Relaxed structures: TiNbMoSi6

In TiNbMoSi6, every Nb atom was replaced by Zr or Hf. Each began in the structure of TiNbMoSi6, and the atoms and the lattice relaxed within its symmetry.

TiNbMoSi6 (P2), relaxed in optPBE-vdW (VASP):
{"group": "P2", "cell": {"a": 4.761, "b": 6.559, "c": 4.77, "beta": 119.74}, "sites": [["Mo", "1c", 0.5, 0.0014, 0], ["Nb", "1d", 0.5, 0.6644, 0.5], ["Si", "2e", 0.1624, 0.6675, 0.8394], ["Si", "2e", 0.1626, 0.0022, 0.3279], ["Si", "2e", 0.3107, 0.3299, 0.1542], ["Ti", "1b", 0, 0.3349, 0.5]]}

TiNbMoSi6 (P2), relaxed in r2SCAN+SOC (our DFT code):
{"group": "P2", "cell": {"a": 4.708, "b": 6.504, "c": 4.717, "beta": 119.74}, "sites": [["Mo", "1c", 0.5, 0.0014, 0], ["Nb", "1d", 0.5, 0.6644, 0.5], ["Si", "2e", 0.1618, 0.0023, 0.3263], ["Si", "2e", 0.162, 0.6674, 0.8402], ["Si", "2e", 0.3101, 0.3299, 0.1536], ["Ti", "1b", 0, 0.3349, 0.5]]}

TiZrMoSi6 (P2), relaxed in r2SCAN+SOC (our DFT code):
{"group": "P2", "cell": {"a": 4.768, "b": 6.592, "c": 4.783, "beta": 119.25}, "sites": [["Mo", "1c", 0.5, 0.9997, 0], ["Si", "2e", 0.1565, 0.6684, 0.8425], ["Si", "2e", 0.1579, 0.0061, 0.3287], ["Si", "2e", 0.3112, 0.3254, 0.1505], ["Ti", "1b", 0, 0.335, 0.5], ["Zr", "1d", 0.5, 0.6655, 0.5]]}

TiHfMoSi6 (P2), relaxed in optPBE-vdW (VASP):
{"group": "P2", "cell": {"a": 4.804, "b": 6.633, "c": 4.82, "beta": 119.38}, "sites": [["Hf", "1d", 0.5, 0.6654, 0.5], ["Mo", "1c", 0.5, 0.9988, 0], ["Si", "2e", 0.1567, 0.6682, 0.8413], ["Si", "2e", 0.1596, 0.0057, 0.3313], ["Si", "2e", 0.3135, 0.326, 0.1528], ["Ti", "1b", 0, 0.3358, 0.5]]}

TiHfMoSi6 (P2), relaxed in r2SCAN+SOC (our DFT code):
{"group": "P2", "cell": {"a": 4.746, "b": 6.569, "c": 4.762, "beta": 119.39}, "sites": [["Hf", "1d", 0.5, 0.6656, 0.5], ["Mo", "1c", 0.5, 0.9991, 0], ["Si", "2e", 0.1566, 0.6679, 0.8419], ["Si", "2e", 0.1588, 0.0053, 0.3291], ["Si", "2e", 0.3124, 0.3268, 0.1521], ["Ti", "1b", 0, 0.3354, 0.5]]}
